Tetragonal V4NbSi4 from first principles

This crystal was modelled from Ta4MoC4 (I4/m) by replacing Ta by V, then replacing Mo by Nb, then replacing C by Si.

Structure relaxed by r2SCAN in our DFT code. Also run on that structure: LDA (GPAW). Relaxed separately: PBEsol (our DFT code) and the machine-learned potential PET-OMat-S.

Computing times, on virtual CPUs of a shared AMD EPYC server
Method | k-points | One run
r2SCAN (our DFT code) | 9×9×9 | 63 s on 1 CPU
PBEsol (our DFT code) | 9×9×9 | 45 s on 1 CPU
LDA (GPAW) | 9×9×9 | not given
r2SCAN+SOC (our DFT code) | 9×9×9 | 67 s on 2 CPUs
PET-OMat-S | n/a | under 1 s on 1 CPU
One run is the wall time to compute the 9-atom cell from scratch, at fixed geometry with those k-points, plus any analysis of its bands, orbitals and charges, which differs between methods.

A machine-learned potential finds that this structure, once disturbed, distorts and gains at least 152 meV per atom. The density of states is a broadened average over interpolated bands, and can be 20% or more from the value at the Fermi level itself.

{"space_group": "I4/m (No. 87)", "abc_angstrom": [7.315, 7.315, 4.748], "angles": [90, 90, 90], "sites": [["Si", "8h", 0.3499, 0.0575, 0], ["Nb", "2a", 0, 0, 0], ["V", "8h", 0.2884, 0.3801, 0]]}

Method | Formation energy (eV/atom) | Volume per atom (Å³) | Density of states at E_F (states/eV per atom) | Highest phonon at Γ (cm⁻¹)
r2SCAN | −0.087 | 14.12 | 0.71 | 479
PBEsol | −0.146 | 13.91 | 0.86 | 476
PET-OMat-S | −0.120 | 14.38 | n/a | 466
LDA | n/a | n/a | 0.89 | n/a

It has no band gap in r2SCAN, and the states at the Fermi level are mainly V d.

At 0 K, r2SCAN finds it unstable, with imaginary vibration at the zone centre (down to 188i cm⁻¹).